Relaxed structures: AlAs

The crystal structure of AlAs was changed from Pa-3 to NiAs type, wurtzite, zinc blende or rocksalt. The composition was held, and the atoms and the lattice relaxed within each structure's symmetry.

AlAs (Pa-3), relaxed in PBE+D3(BJ) (CP2K):
{"group": "Pa-3", "cell": {"a": 6.939}, "sites": [["Al", "8c", 0.1573, 0.6573, 0.8427], ["As", "8c", 0.141, 0.141, 0.141]]}

AlAs (Fm-3m), relaxed in PBE+D3(BJ) (CP2K):
{"group": "Fm-3m", "cell": {"a": 5.24}, "sites": [["Al", "4b", 0, 0, 0.5], ["As", "4a", 0, 0, 0]]}
